Crystal record: Li3TaNb2Co3Al3 (Cc)

Li3TaNb2Co3Al3 was modelled from LiTaCoAl (F-43m) by replacing 66.7% of the Ta by Nb in an ordered pattern, then rearranging the Al and Ta atoms into a pattern of space group Cc.

Method
The geometry is from r2SCAN (our DFT code, 500 eV cutoff) under symmetry constraints. Single-point runs followed with the hybrid HSE06 (VASP). Values from PBEsol (our DFT code) follow a separate relaxation.

Computing times, on virtual CPUs of a shared AMD EPYC server
Method | k-points | One run
r2SCAN (our DFT code) | 3×3×3 | 90 s on 1 CPU
r2SCAN (GPAW) | 3×3×3 | not given
PBEsol (our DFT code) | 3×3×3 | 67 s on 1 CPU
TASK (GPAW) | 3×3×3 | not given
HISS (our DFT code) | 2×2×2 | 1.9 min on 1 CPU
HSE06 (VASP) | 2×2×2 | not given
One run is the wall time to compute the 24-atom cell from scratch, at fixed geometry with those k-points, plus any analysis of its bands, orbitals and charges, which differs between methods.

The properties listed below are for a state with no moment on Co.

Structure
The crystal is monoclinic, Cc (No. 9), with a = 7.390 Å, b = 12.657 Å, c = 7.337 Å, β = 110.2°. Its sites are Li 4a (0.081, 0.0905, 0.491), 4a (0.093, 0.5928, 0.005), 4a (0.080, 0.2462, 0.003); Al 4a (0.457, 0.5839, 0.124), 4a (0.457, 0.2487, 0.126), 4a (0.209, 0.2503, 0.375); Ta 4a (0.459, 0.0868, 0.626); Co 4a (0.319, 0.4205, 0.241), 4a (0.346, 0.0702, 0.255), 4a (0.330, 0.2420, 0.752); Nb 4a (0.202, 0.0847, 0.872), 4a (0.217, 0.5838, 0.378).

Properties
Property | Method and value
Band gap (eV) | r2SCAN gives 0.21, HSE06 gives 0.55, PBEsol gives 0.03
Formation energy (eV/atom) | r2SCAN gives −0.148, PBEsol gives −0.188
Volume per atom (Å³) | r2SCAN gives 13.42, PBEsol gives 13.27
Bulk modulus (GPa) | PBEsol gives 137

Stability
At 0 K, PBEsol finds no imaginary vibration at the zone centre. In r2SCAN another ordering, of space group Imm2, lies 169 meV/atom lower.